Relaxed structures: Ga2Al3N5

In Ga2Al3N5, every Al atom was replaced by Sc, Y or In. Each began in the structure of Ga2Al3N5, and the atoms and the lattice relaxed within its symmetry.

Ga2Al3N5 (R3m), relaxed in rMS-RPBEl (VASP):
{"group": "R3m", "cell": {"a": 3.144, "c": 38.542}, "sites": [["Al", "3a", 0, 0, 0.2006], ["Al", "3a", 0, 0, 0.4001], ["Al", "3a", 0, 0, 0.5996], ["Ga", "3a", 0, 0, 0.8], ["Ga", "3a", 0, 0, 0.9996], ["N", "3a", 0, 0, 0.1514], ["N", "3a", 0, 0, 0.3509], ["N", "3a", 0, 0, 0.5501], ["N", "3a", 0, 0, 0.749], ["N", "3a", 0, 0, 0.9487]]}

Ga2Sc3N5 (R3m), relaxed in PBEsol (our DFT code):
{"group": "R3m", "cell": {"a": 3.327, "c": 40.933}, "sites": [["Ga", "3a", 0, 0, 0.0003], ["Ga", "3a", 0, 0, 0.7988], ["N", "3a", 0, 0, 0.1473], ["N", "3a", 0, 0, 0.3488], ["N", "3a", 0, 0, 0.5502], ["N", "3a", 0, 0, 0.7511], ["N", "3a", 0, 0, 0.9527], ["Sc", "3a", 0, 0, 0.1988], ["Sc", "3a", 0, 0, 0.4003], ["Sc", "3a", 0, 0, 0.6016]]}

Ga2Sc3N5 (R3m), relaxed in rMS-RPBEl (VASP):
{"group": "R3m", "cell": {"a": 3.376, "c": 41.443}, "sites": [["Ga", "3a", 0, 0, 0.0001], ["Ga", "3a", 0, 0, 0.2011], ["N", "3a", 0, 0, 0.0472], ["N", "3a", 0, 0, 0.2485], ["N", "3a", 0, 0, 0.4497], ["N", "3a", 0, 0, 0.6514], ["N", "3a", 0, 0, 0.8528], ["Sc", "3a", 0, 0, 0.3982], ["Sc", "3a", 0, 0, 0.5996], ["Sc", "3a", 0, 0, 0.8013]]}

Ga2Y3N5 (R3m), relaxed in PBEsol (our DFT code):
{"group": "R3m", "cell": {"a": 3.499, "c": 43.236}, "sites": [["Ga", "3a", 0, 0, 0.2026], ["Ga", "3a", 0, 0, 0.9996], ["N", "3a", 0, 0, 0.0442], ["N", "3a", 0, 0, 0.2473], ["N", "3a", 0, 0, 0.4493], ["N", "3a", 0, 0, 0.6524], ["N", "3a", 0, 0, 0.8555], ["Y", "3a", 0, 0, 0.3968], ["Y", "3a", 0, 0, 0.5996], ["Y", "3a", 0, 0, 0.8027]]}

Ga2Y3N5 (R3m), relaxed in rMS-RPBEl (VASP):
{"group": "R3m", "cell": {"a": 3.551, "c": 43.454}, "sites": [["Ga", "3a", 0, 0, 0.2031], ["Ga", "3a", 0, 0, 0.9997], ["N", "3a", 0, 0, 0.0443], ["N", "3a", 0, 0, 0.2476], ["N", "3a", 0, 0, 0.4492], ["N", "3a", 0, 0, 0.6523], ["N", "3a", 0, 0, 0.8555], ["Y", "3a", 0, 0, 0.3964], ["Y", "3a", 0, 0, 0.5994], ["Y", "3a", 0, 0, 0.8025]]}

Ga2In3N5 (R3m), relaxed in rMS-RPBEl (VASP):
{"group": "R3m", "cell": {"a": 3.418, "c": 42.2}, "sites": [["Ga", "3a", 0, 0, 0.0006], ["Ga", "3a", 0, 0, 0.7983], ["In", "3a", 0, 0, 0.1976], ["In", "3a", 0, 0, 0.3998], ["In", "3a", 0, 0, 0.602], ["N", "3a", 0, 0, 0.1457], ["N", "3a", 0, 0, 0.348], ["N", "3a", 0, 0, 0.5507], ["N", "3a", 0, 0, 0.7526], ["N", "3a", 0, 0, 0.9548]]}

Ga2Sc3N5 (R3m), held on the lattice of Ga2Al3N5, relaxed in r2SCAN (our DFT code):
{"group": "R3m", "cell": {"a": 3.126, "c": 38.295}, "sites": [["Ga", "3a", 0, 0, 0.0012], ["Ga", "3a", 0, 0, 0.7993], ["N", "3a", 0, 0, 0.1465], ["N", "3a", 0, 0, 0.3483], ["N", "3a", 0, 0, 0.5501], ["N", "3a", 0, 0, 0.7515], ["N", "3a", 0, 0, 0.9533], ["Sc", "3a", 0, 0, 0.1982], ["Sc", "3a", 0, 0, 0.4], ["Sc", "3a", 0, 0, 0.6015]]}

Ga2Sc3N5 (R3m), held on the lattice of Ga2Al3N5, relaxed in PBEsol (our DFT code):
{"group": "R3m", "cell": {"a": 3.13, "c": 38.324}, "sites": [["Ga", "3a", 0, 0, 0.2006], ["Ga", "3a", 0, 0, 0.9989], ["N", "3a", 0, 0, 0.0468], ["N", "3a", 0, 0, 0.2486], ["N", "3a", 0, 0, 0.45], ["N", "3a", 0, 0, 0.6516], ["N", "3a", 0, 0, 0.8534], ["Sc", "3a", 0, 0, 0.3986], ["Sc", "3a", 0, 0, 0.6], ["Sc", "3a", 0, 0, 0.8017]]}

Ga2Sc3N5 (R3m), held on the lattice of Ga2Al3N5, relaxed in rMS-RPBEl (VASP):
{"group": "R3m", "cell": {"a": 3.144, "c": 38.539}, "sites": [["Ga", "3a", 0, 0, 0.2007], ["Ga", "3a", 0, 0, 0.9987], ["N", "3a", 0, 0, 0.0464], ["N", "3a", 0, 0, 0.2484], ["N", "3a", 0, 0, 0.4498], ["N", "3a", 0, 0, 0.6519], ["N", "3a", 0, 0, 0.8537], ["Sc", "3a", 0, 0, 0.3984], ["Sc", "3a", 0, 0, 0.6001], ["Sc", "3a", 0, 0, 0.8019]]}
